Relaxed structures: GdRh3B

Shear strain was applied to GdRh3B between [110] and [001]. The strain is the decrease of the right angle between them, in hundredths of a radian. Only the atoms relaxed in the strained cells.

GdRh3B (Pm-3m), spin-polarized, relaxed in PBEsol (VASP):
{"group": "Pm-3m", "cell": {"a": 4.163}, "sites": [["B", "1b", 0.5, 0.5, 0.5], ["Gd", "1a", 0, 0, 0], ["Rh", "3c", 0, 0.5, 0.5]]}

GdRh3B (Pm-3m), spin-polarized, relaxed in r2SCAN (VASP):
{"group": "Pm-3m", "cell": {"a": 4.198}, "sites": [["B", "1b", 0.5, 0.5, 0.5], ["Gd", "1a", 0, 0, 0], ["Rh", "3c", 0, 0.5, 0.5]]}

GdRh3B (Pm-3m), +1.5% shear strain between [110] and [001], spin-polarized, relaxed in PBEsol (VASP):
{"group": "C2/m", "cell": {"a": 5.888, "b": 5.887, "c": 4.163, "beta": 90.86}, "sites": [["B", "2d", 0, 0.5, 0.5], ["Gd", "2a", 0, 0, 0], ["Rh", "2b", 0, 0.5, 0], ["Rh", "4f", 0.25, 0.25, 0.5]]}

GdRh3B (Pm-3m), +1.5% shear strain between [110] and [001], spin-polarized, relaxed in r2SCAN (VASP):
{"group": "C2/m", "cell": {"a": 5.937, "b": 5.937, "c": 4.198, "beta": 90.86}, "sites": [["B", "2d", 0, 0.5, 0.5], ["Gd", "2a", 0, 0, 0], ["Rh", "2b", 0, 0.5, 0], ["Rh", "4f", 0.25, 0.25, 0.5]]}

GdRh3B (Pm-3m), +3% shear strain between [110] and [001], spin-polarized, relaxed in PBEsol (VASP):
{"group": "C2/m", "cell": {"a": 5.888, "b": 5.887, "c": 4.163, "beta": 91.72}, "sites": [["B", "2d", 0, 0.5, 0.5], ["Gd", "2a", 0, 0, 0], ["Rh", "2b", 0, 0.5, 0], ["Rh", "4f", 0.25, 0.25, 0.5]]}

GdRh3B (Pm-3m), +4.5% shear strain between [110] and [001], spin-polarized, relaxed in PBEsol (VASP):
{"group": "C2/m", "cell": {"a": 5.889, "b": 5.887, "c": 4.164, "beta": 92.58}, "sites": [["B", "2d", 0, 0.5, 0.5], ["Gd", "2a", 0, 0, 0], ["Rh", "2b", 0, 0.5, 0], ["Rh", "4f", 0.25, 0.25, 0.5]]}
